Relaxed structures: Mn2ZnGa

Films of Mn2ZnGa with (110) faces were cut to different thicknesses. Each has the bulk's composition, and bare surfaces. The in-plane lattice was held at the bulk's, and all atoms relaxed.

Mn2ZnGa (Fm-3m), spin-polarized, relaxed in r2SCAN+rVV10:
{"group": "Fm-3m", "cell": {"a": 6.069}, "sites": [["Ga", "4b", 0, 0, 0.5], ["Mn", "8c", 0.25, 0.25, 0.25], ["Zn", "4a", 0, 0, 0]]}

The (110) surface of Mn2ZnGa (Fm-3m), 4.1 Å film, spin-polarized, relaxed in r2SCAN:
8
Lattice="4.3136 0 0 0 6.1003 0 0 0 15.066" pbc="T T F"
Mn 0 1.519 6.246
Mn 0 4.581 6.246
Ga 2.157 0 6.533
Zn 2.157 3.05 6.498
Ga 0 3.05 8.533
Zn 0 0 8.567
Mn 2.157 1.531 8.82
Mn 2.157 4.569 8.82

The (110) surface of Mn2ZnGa (Fm-3m), 4.1 Å film, spin-polarized, relaxed in PBEsol:
8
Lattice="4.1301 0 0 0 5.8409 0 0 0 15.066" pbc="T T F"
Ga 2.065 0 6.188
Zn 2.065 2.92 6.214
Mn 0 1.358 6.667
Mn 0 4.483 6.667
Mn 2.065 1.563 8.399
Mn 2.065 4.278 8.399
Zn 0 0 8.851
Ga 0 2.92 8.878

The (110) surface of Mn2ZnGa (Fm-3m), 4.1 Å film, spin-polarized, relaxed in r2SCAN+rVV10:
8
Lattice="4.2912 0 0 0 6.0687 0 0 0 15.066" pbc="T T F"
Mn 0 1.512 6.24
Mn 0 4.557 6.24
Ga 2.146 0 6.54
Zn 2.146 3.034 6.514
Ga 0 3.034 8.526
Zn 0 0 8.552
Mn 2.146 1.522 8.826
Mn 2.146 4.546 8.826

The (110) surface of Mn2ZnGa (Fm-3m), 6.2 Å film, spin-polarized, relaxed in r2SCAN:
12
Lattice="4.3136 0 0 0 6.1003 0 0 0 17.1319" pbc="T T F"
Ga 2.157 0 6.277
Mn 0 1.51 6.299
Zn 2.157 3.05 6.338
Mn 0 4.591 6.299
Zn 0 0 8.566
Mn 2.157 1.529 8.566
Ga 0 3.05 8.566
Mn 2.157 4.572 8.566
Mn 0 1.51 10.833
Zn 2.157 3.05 10.794
Mn 0 4.591 10.833
Ga 2.157 0 10.855

The (110) surface of Mn2ZnGa (Fm-3m), 6.2 Å film, spin-polarized, relaxed in PBEsol:
12
Lattice="4.1301 0 0 0 5.8409 0 0 0 17.1319" pbc="T T F"
Ga 2.065 0 6.238
Zn 2.065 2.92 6.329
Mn 0 1.392 6.551
Mn 0 4.449 6.551
Zn 0 0 8.566
Mn 2.065 1.466 8.566
Ga 0 2.92 8.566
Mn 2.065 4.375 8.566
Mn 0 1.392 10.58
Mn 0 4.449 10.58
Zn 2.065 2.92 10.803
Ga 2.065 0 10.894

The (110) surface of Mn2ZnGa (Fm-3m), 6.2 Å film, spin-polarized, relaxed in r2SCAN+rVV10:
12
Lattice="4.2912 0 0 0 6.0687 0 0 0 17.1319" pbc="T T F"
Ga 2.146 0 6.284
Mn 0 1.502 6.305
Zn 2.146 3.034 6.348
Mn 0 4.567 6.305
Zn 0 0 8.566
Mn 2.146 1.521 8.566
Ga 0 3.034 8.566
Mn 2.146 4.548 8.566
Ga 2.146 0 10.847
Mn 0 1.502 10.827
Zn 2.146 3.034 10.784
Mn 0 4.567 10.827

The (110) surface of Mn2ZnGa (Fm-3m), 8.3 Å film, spin-polarized, relaxed in r2SCAN:
16
Lattice="4.3136 0 0 0 6.1003 0 0 0 19.1979" pbc="T T F"
Mn 0 1.535 6.083
Mn 0 4.566 6.083
Ga 2.157 0 6.384
Zn 2.157 3.05 6.375
Zn 0 0 8.318
Ga 0 3.05 8.32
Mn 2.157 1.53 8.659
Mn 2.157 4.57 8.659
Mn 0 1.52 10.539
Mn 0 4.58 10.539
Ga 2.157 0 10.878
Zn 2.157 3.05 10.879
Zn 0 0 12.823
Ga 0 3.05 12.814
Mn 2.157 1.515 13.115
Mn 2.157 4.585 13.115

The (110) surface of Mn2ZnGa (Fm-3m), 8.3 Å film, spin-polarized, relaxed in PBEsol:
16
Lattice="4.1301 0 0 0 5.8409 0 0 0 19.1979" pbc="T T F"
Ga 2.065 0 6.144
Zn 2.065 2.92 6.253
Mn 0 1.355 6.616
Mn 0 4.485 6.616
Mn 2.065 1.447 8.436
Mn 2.065 4.394 8.436
Ga 0 2.92 8.614
Zn 0 0 8.713
Zn 2.065 2.92 10.485
Ga 2.065 0 10.584
Mn 0 1.473 10.762
Mn 0 4.367 10.762
Mn 2.065 1.565 12.582
Mn 2.065 4.276 12.582
Zn 0 0 12.944
Ga 0 2.92 13.054

The (110) surface of Mn2ZnGa (Fm-3m), 8.3 Å film, spin-polarized, relaxed in r2SCAN+rVV10:
16
Lattice="4.2912 0 0 0 6.0687 0 0 0 19.1979" pbc="T T F"
Mn 0 1.526 6.081
Mn 0 4.543 6.081
Ga 2.146 0 6.406
Zn 2.146 3.034 6.399
Zn 0 0 8.316
Ga 0 3.034 8.317
Mn 2.146 1.523 8.669
Mn 2.146 4.546 8.669
Mn 0 1.512 10.529
Mn 0 4.557 10.529
Ga 2.146 0 10.881
Zn 2.146 3.034 10.882
Zn 0 0 12.799
Ga 0 3.034 12.792
Mn 2.146 1.508 13.117
Mn 2.146 4.56 13.117
